Relaxed structures: MgZn4O5

The amount of Cl in MgZn4O5 was varied, by putting it in place of one O atom (site 3 of 3) in cells of 20 and 10 atoms. In each cell the atoms and the lattice relaxed.

Cl substituting for O (site 3 of 3) in MgZn4O5 (I-4m2), 10% Cl, relaxed in PBE (VASP):
{"group": "C222", "cell": {"a": 4.751, "b": 23.461, "c": 4.75}, "sites": [["Cl", "2a", 0, 0, 0], ["Mg", "4k", 0.25, 0.25, 0.2513], ["O", "2c", 0, 0.5, 0.5], ["O", "4g", 0, 0.2039, 0], ["O", "4g", 0, 0.3942, 0], ["O", "4h", 0, 0.1057, 0.5], ["O", "4h", 0, 0.2967, 0.5], ["Zn", "8l", 0.2083, 0.4376, 0.2916], ["Zn", "8l", 0.2472, 0.1562, 0.7527]]}

Cl substituting for O (site 3 of 3) in MgZn4O5 (I-4m2), 20% Cl, relaxed in PBE (VASP):
10
Lattice="0 0 -3.4147 -3.4147 0 0 1.7074 12.4403 -1.7074" pbc="T T T"
Zn 0 2.152 -3.415
O -1.707 3.343 -3.415
Zn 0 8.156 -3.415
O -1.707 9.098 -3.415
Mg -1.707 0 -1.707
O 0 1.064 -1.707
Zn -1.707 4.284 -1.707
Cl 0 6.22 -1.707
Zn -1.707 10.288 -1.707
O 0 11.377 -1.707
